Relaxed structures: AgZnGa

In AgZnGa, one Ga atom in 9 was replaced by Al or Ge. All runs used one cell of 27 atoms, in which the atoms and the lattice relaxed.

AgZnGa (P3m1), relaxed in r2SCAN:
{"group": "P3m1", "cell": {"a": 2.939, "c": 6.525}, "sites": [["Ag", "1a", 0, 0, 0], ["Ga", "1b", "1/3", "2/3", 0.6576], ["Zn", "1c", "2/3", "1/3", 0.3287]]}

AgZnGa (P3m1), relaxed in PBEsol:
{"group": "P3m1", "cell": {"a": 2.923, "c": 6.467}, "sites": [["Ag", "1a", 0, 0, 0.0004], ["Ga", "1b", "1/3", "2/3", 0.3414], ["Zn", "1c", "2/3", "1/3", 0.6719]]}

AgZnGa (P3m1), relaxed in r2SCAN+SOC:
{"group": "P3m1", "cell": {"a": 2.939, "c": 6.521}, "sites": [["Ag", "1a", 0, 0, 0], ["Ga", "1b", "1/3", "2/3", 0.6576], ["Zn", "1c", "2/3", "1/3", 0.3287]]}

AgZnGa (P3m1), relaxed in HSE06:
{"group": "P3m1", "cell": {"a": 2.967, "c": 6.618}, "sites": [["Ag", "1a", 0, 0, 0.9992], ["Ga", "1b", "1/3", "2/3", 0.6596], ["Zn", "1c", "2/3", "1/3", 0.3275]]}

Al substituting for Ga in AgZnGa (P3m1), 1 in 9, relaxed in r2SCAN:
{"group": "R3m", "cell": {"a": 8.793, "c": 19.603}, "sites": [["Ag", "9b", 0.2218, 0.1109, 0.1115], ["Ag", "9b", 0.2219, 0.4438, 0.4436], ["Ag", "9b", 0.222, 0.111, 0.4445], ["Al", "3a", 0, 0, 0.9987], ["Ga", "3a", 0, 0, 0.3305], ["Ga", "3a", 0, 0, 0.6633], ["Ga", "18c", 0.003, 0.3361, 0.6636], ["Zn", "9b", 0.1091, 0.2183, 0.8872], ["Zn", "9b", 0.1096, 0.5548, 0.8878], ["Zn", "9b", 0.111, 0.222, 0.5537]]}

Al substituting for Ga in AgZnGa (P3m1), 1 in 9, relaxed in PBEsol:
{"group": "R3m", "cell": {"a": 8.749, "c": 19.434}, "sites": [["Ag", "9b", 0.222, 0.111, 0.4443], ["Ag", "9b", 0.222, 0.444, 0.4437], ["Ag", "9b", 0.222, 0.111, 0.111], ["Al", "3a", 0, 0, 0.9991], ["Ga", "3a", 0, 0, 0.3307], ["Ga", "3a", 0, 0, 0.6638], ["Ga", "18c", 0.0017, 0.3349, 0.664], ["Zn", "9b", 0.1095, 0.219, 0.8873], ["Zn", "9b", 0.1101, 0.5551, 0.8873], ["Zn", "9b", 0.111, 0.2221, 0.5536]]}

Al substituting for Ga in AgZnGa (P3m1), 1 in 9, relaxed in r2SCAN+SOC:
{"group": "R3m", "cell": {"a": 8.793, "c": 19.592}, "sites": [["Ag", "9b", 0.2217, 0.1109, 0.1116], ["Ag", "9b", 0.2219, 0.4439, 0.4436], ["Ag", "9b", 0.222, 0.111, 0.4444], ["Al", "3a", 0, 0, 0.9987], ["Ga", "3a", 0, 0, 0.3304], ["Ga", "3a", 0, 0, 0.6633], ["Ga", "18c", 0.003, 0.3361, 0.6636], ["Zn", "9b", 0.1091, 0.2183, 0.8872], ["Zn", "9b", 0.1095, 0.5547, 0.8878], ["Zn", "9b", 0.111, 0.222, 0.5536]]}

Al substituting for Ga in AgZnGa (P3m1), 1 in 9, relaxed in HSE06:
{"group": "R3m", "cell": {"a": 8.882, "c": 19.857}, "sites": [["Ag", "9b", 0.2218, 0.1109, 0.1108], ["Ag", "9b", 0.222, 0.111, 0.4443], ["Ag", "9b", 0.222, 0.444, 0.4437], ["Al", "3a", 0, 0, 0.9991], ["Ga", "3a", 0, 0, 0.3311], ["Ga", "3a", 0, 0, 0.6641], ["Ga", "18c", 0.0023, 0.3354, 0.6643], ["Zn", "9b", 0.1097, 0.2193, 0.887], ["Zn", "9b", 0.1103, 0.5552, 0.8871], ["Zn", "9b", 0.111, 0.2221, 0.5534]]}

Ge substituting for Ga in AgZnGa (P3m1), 1 in 9, relaxed in r2SCAN:
{"group": "R3m", "cell": {"a": 8.886, "c": 19.392}, "sites": [["Ag", "9b", 0.2217, 0.1108, 0.1127], ["Ag", "9b", 0.222, 0.444, 0.4439], ["Ag", "9b", 0.2222, 0.4444, 0.1103], ["Ga", "3a", 0, 0, 0.6635], ["Ga", "3a", 0, 0, 0.998], ["Ga", "18c", 0.0029, 0.3353, 0.6633], ["Ge", "3a", 0, 0, 0.3261], ["Zn", "9b", 0.1012, 0.5506, 0.888], ["Zn", "9b", 0.1091, 0.2182, 0.888], ["Zn", "9b", 0.1101, 0.2201, 0.5543]]}

Ge substituting for Ga in AgZnGa (P3m1), 1 in 9, relaxed in PBEsol:
{"group": "R3m", "cell": {"a": 8.824, "c": 19.252}, "sites": [["Ag", "9b", 0.2219, 0.1109, 0.1121], ["Ag", "9b", 0.2222, 0.4443, 0.4442], ["Ag", "9b", 0.2222, 0.4444, 0.1103], ["Ga", "3a", 0, 0, 0.6639], ["Ga", "3a", 0, 0, 0.9982], ["Ga", "18c", 0.0017, 0.3345, 0.6637], ["Ge", "3a", 0, 0, 0.3271], ["Zn", "9b", 0.1027, 0.5514, 0.8874], ["Zn", "9b", 0.1097, 0.2194, 0.8878], ["Zn", "9b", 0.1102, 0.2204, 0.554]]}

Ge substituting for Ga in AgZnGa (P3m1), 1 in 9, relaxed in r2SCAN+SOC:
{"group": "R3m", "cell": {"a": 8.882, "c": 19.394}, "sites": [["Ag", "9b", 0.2217, 0.1108, 0.7794], ["Ag", "9b", 0.222, 0.4441, 0.1107], ["Ag", "9b", 0.2222, 0.4444, 0.7769], ["Ga", "3a", 0, 0, 0.3301], ["Ga", "3a", 0, 0, 0.6648], ["Ga", "18c", 0.0029, 0.3351, 0.33], ["Ge", "3a", 0, 0, 0.9927], ["Zn", "9b", 0.101, 0.5505, 0.5546], ["Zn", "9b", 0.1092, 0.2184, 0.5547], ["Zn", "9b", 0.1101, 0.2201, 0.2208]]}

Ge substituting for Ga in AgZnGa (P3m1), 1 in 9, relaxed in HSE06:
{"group": "R3m", "cell": {"a": 8.961, "c": 19.689}, "sites": [["Ag", "9b", 0.222, 0.111, 0.7783], ["Ag", "9b", 0.2221, 0.4443, 0.7769], ["Ag", "9b", 0.2222, 0.1111, 0.444], ["Ga", "3a", 0, 0, 0.3307], ["Ga", "3a", 0, 0, 0.665], ["Ga", "18c", 0.0011, 0.3342, 0.3306], ["Ge", "3a", 0, 0, 0.9942], ["Zn", "9b", 0.1047, 0.5523, 0.554], ["Zn", "9b", 0.1099, 0.2198, 0.5545], ["Zn", "9b", 0.1103, 0.2207, 0.2207]]}
